Computed properties of Zr2VSe6 (R-3)

The starting structure is that of ZrSe2 (P-3m1), with 1/3 of the Zr replaced by V in one ordered arrangement.

Our DFT code relaxed the cell in r2SCAN+D3(BJ), with our DFT code's soft PAW datasets, plane waves to 500 eV, Gaussian smearing of 0.1 eV. That geometry also served for BEEF-vdW (VASP). A copy was also relaxed with rVV10 (our DFT code).

Computing times, on virtual CPUs of a shared AMD EPYC server
Method | k-points | One run
r2SCAN+D3(BJ) (our DFT code) | 6×6×6 | 79 s on 2 CPUs
r2SCAN+D3(BJ) (VASP) | 6×6×6 | not given
rVV10 (our DFT code) | 6×6×6 | 92 s on 1 CPU
BEEF-vdW (VASP) | 6×6×6 | not given
HSE06+D3(BJ) (our DFT code) | 6×6×6 | 66 s on 16 CPUs
HISS (our DFT code) | 6×6×6 | 68 s on 16 CPUs
PBEsol+DMFT (w2dynamics) | 6×6×6 | not given
One run is the wall time to compute the 9-atom cell from scratch, at fixed geometry with those k-points, plus any analysis of its bands, orbitals and charges, which differs between methods. DMFT's k-points and times are for primitive cells, which can have fewer atoms, and one run covers its bands and all the iterations of its loop.

r2SCAN+D3(BJ) tends to overstate a metal's moments. BEEF-vdW is a GGA with nonlocal correlation for dispersion forces, fitted with surface chemistry in mind. Bulk Zr2VSe6 was computed with parallel spins. At its relaxed geometry under rVV10, the lower of two antiparallel starts ends about 20 meV per magnetic atom higher, and no other order was tried.

data_Zr2VSe6
_symmetry_space_group_name_H-M 'R-3'
_symmetry_Int_Tables_number 148
_cell_length_a 6.368
_cell_length_b 6.368
_cell_length_c 18.261
_cell_angle_alpha 90
_cell_angle_beta 90
_cell_angle_gamma 120
loop_
_atom_site_label
_atom_site_fract_x
_atom_site_fract_y
_atom_site_fract_z
V1 0 0 0
Se1 0.0007 0.3196 0.0852
Zr1 0 0 0.333

Property | Method and value
Formation energy (eV/atom) | r2SCAN+D3(BJ) gives −1.277, rVV10 gives −1.041
Spin moment per atom (μB) | r2SCAN+D3(BJ) gives 0.12, rVV10 gives 0.13, BEEF-vdW gives 0.13
Volume per atom (Å³) | r2SCAN+D3(BJ) gives 23.75, rVV10 gives 24.24
Bulk modulus (GPa) | rVV10 gives 38

It has no band gap in r2SCAN+D3(BJ), and the states at the Fermi level are mainly Se p and V d. Dynamical mean-field theory (PBEsol+DMFT in w2dynamics; U = 4.9 eV and J = 0.64 eV on V d; a static U of 3 eV on Se p) describes the paramagnet at 600 K. Such results depend on U and J, and some true Mott insulators stay metals. The paramagnet is a metal whose quasiparticles are damped, so its mass enhancement is rough. It has a mass enhancement of 2.1 and unscreened d moments of up to 1.3 μB.

At 0 K, rVV10 finds no imaginary vibration at the zone centre.